Relaxed structures: Ni2Si

In Ni2Si, every Ni atom was replaced by Co, Ru or Pt. Each began in the structure of Ni2Si, and the atoms and the lattice relaxed within its symmetry.

Ru2Si (Pnma), held on the lattice of Ni2Si, relaxed in PBEsol (VASP):
{"group": "Pnma", "cell": {"a": 4.905, "b": 3.708, "c": 7.005}, "sites": [["Ru", "4c", 0.0249, 0.75, 0.7832], ["Ru", "4c", 0.1704, 0.75, 0.4355], ["Si", "4c", 0.1926, 0.75, 0.1006]]}
